Relaxed structures: La2CuO4

Biaxial strain was applied to La2CuO4 in the (001) plane. Positive strain is tensile. The atoms and the rest of the lattice relaxed, so that the only stress is the imposed one.

La2CuO4 (Cmce), -1% biaxial strain in the (001) plane, relaxed in r2SCAN (VASP):
{"group": "Cmce", "cell": {"a": 5.258, "b": 12.992, "c": 5.539}, "sites": [["Cu", "4a", 0, 0, 0], ["La", "8f", 0, 0.1388, 0.5135], ["O", "8e", 0.25, 0.0105, 0.25], ["O", "8f", 0, 0.1857, 0.9418]]}

La2CuO4 (Cmce), -1% biaxial strain in the (001) plane, relaxed in PBEsol (VASP):
{"group": "Cmce", "cell": {"a": 5.209, "b": 12.865, "c": 5.537}, "sites": [["Cu", "4a", 0, 0, 0], ["La", "8f", 0, 0.1385, 0.4848], ["O", "8e", 0.25, 0.0111, 0.75], ["O", "8f", 0, 0.1856, 0.0616]]}

La2CuO4 (Cmce), +1% biaxial strain in the (001) plane, relaxed in r2SCAN (VASP):
{"group": "Cmce", "cell": {"a": 5.364, "b": 13.254, "c": 5.405}, "sites": [["Cu", "4a", 0, 0, 0], ["La", "8f", 0, 0.1391, 0.5104], ["O", "8e", 0.25, 0.0095, 0.25], ["O", "8f", 0, 0.186, 0.9506]]}

La2CuO4 (Cmce), +1% biaxial strain in the (001) plane, relaxed in PBEsol (VASP):
{"group": "Cmce", "cell": {"a": 5.314, "b": 13.125, "c": 5.397}, "sites": [["Cu", "4a", 0, 0, 0], ["La", "8f", 0, 0.1388, 0.4882], ["O", "8e", 0.25, 0.01, 0.75], ["O", "8f", 0, 0.186, 0.0532]]}

La2CuO4 (Cmce), +2% biaxial strain in the (001) plane, relaxed in r2SCAN (VASP):
{"group": "Cmce", "cell": {"a": 5.417, "b": 13.385, "c": 5.34}, "sites": [["Cu", "4a", 0, 0, 0], ["La", "8f", 0, 0.1392, 0.4914], ["O", "8e", 0.25, 0.0093, 0.75], ["O", "8f", 0, 0.1862, 0.0448]]}

La2CuO4 (Cmce), +2% biaxial strain in the (001) plane, relaxed in PBEsol (VASP):
{"group": "Cmce", "cell": {"a": 5.366, "b": 13.255, "c": 5.331}, "sites": [["Cu", "4a", 0, 0, 0], ["La", "8f", 0, 0.139, 0.4899], ["O", "8e", 0.25, 0.0098, 0.75], ["O", "8f", 0, 0.1862, 0.0488]]}

La2CuO4 (Cmce), +2% biaxial strain in the (001) plane, other dimensions held, relaxed in r2SCAN (VASP):
{"group": "Cmce", "cell": {"a": 5.417, "b": 13.385, "c": 5.471}, "sites": [["Cu", "4a", 0, 0, 0], ["La", "8f", 0, 0.1393, 0.5132], ["O", "8e", 0.25, 0.0107, 0.25], ["O", "8f", 0, 0.1872, 0.9408]]}

La2CuO4 (Cmce), +2% biaxial strain in the (001) plane, other dimensions held, relaxed in PBEsol (VASP):
{"group": "Cmce", "cell": {"a": 5.366, "b": 13.255, "c": 5.466}, "sites": [["Cu", "4a", 0, 0, 0], ["La", "8f", 0, 0.139, 0.5144], ["O", "8e", 0.25, 0.011, 0.25], ["O", "8f", 0, 0.1873, 0.9379]]}
